Relaxed structures: ZrTiN2

In ZrTiN2, one N atom in 16 (next to 3 Ti and 3 Zr) was replaced by B or O. All runs used one cell of 32 atoms, in which the atoms and the lattice relaxed.

B substituting for N (next to 3 Ti and 3 Zr) in ZrTiN2 (R-3m), 1 in 16, relaxed in LDA (VASP):
{"group": "R3m", "cell": {"a": 6.195, "c": 30.302}, "sites": [["B", "3a", 0, 0, 0.7439], ["N", "3a", 0, 0, 0.2559], ["N", "3a", 0, 0, 0.5018], ["N", "3a", 0, 0, 0.999], ["N", "9b", 0.0004, 0.5002, 0.256], ["N", "9b", 0.0013, 0.5006, 0.7439], ["N", "9b", 0.0018, 0.5009, 0.9996], ["N", "9b", 0.1672, 0.3345, 0.8336], ["Ti", "3a", 0, 0, 0.3719], ["Ti", "3a", 0, 0, 0.6282], ["Ti", "9b", 0.1677, 0.3354, 0.961], ["Ti", "9b", 0.1685, 0.3369, 0.7048], ["Zr", "3a", 0, 0, 0.122], ["Zr", "3a", 0, 0, 0.8779], ["Zr", "9b", 0.0009, 0.5005, 0.8785], ["Zr", "9b", 0.0031, 0.5016, 0.1224]]}

O substituting for N (next to 3 Ti and 3 Zr) in ZrTiN2 (R-3m), 1 in 16, relaxed in LDA (VASP):
{"group": "R3m", "cell": {"a": 6.17, "c": 30.23}, "sites": [["N", "3a", 0, 0, 0.2563], ["N", "3a", 0, 0, 0.5004], ["N", "3a", 0, 0, 0.999], ["N", "9b", 0.0005, 0.5003, 0.7439], ["N", "9b", 0.0016, 0.5008, 0.256], ["N", "9b", 0.0017, 0.5009, 0.5], ["N", "9b", 0.1678, 0.3357, 0.3339], ["O", "3a", 0, 0, 0.7435], ["Ti", "3a", 0, 0, 0.3718], ["Ti", "3a", 0, 0, 0.6283], ["Ti", "9b", 0.0011, 0.5005, 0.6281], ["Ti", "9b", 0.1756, 0.3512, 0.7043], ["Zr", "3a", 0, 0, 0.1223], ["Zr", "3a", 0, 0, 0.8783], ["Zr", "9b", 0.0003, 0.5001, 0.8777], ["Zr", "9b", 0.0055, 0.5028, 0.1227]]}
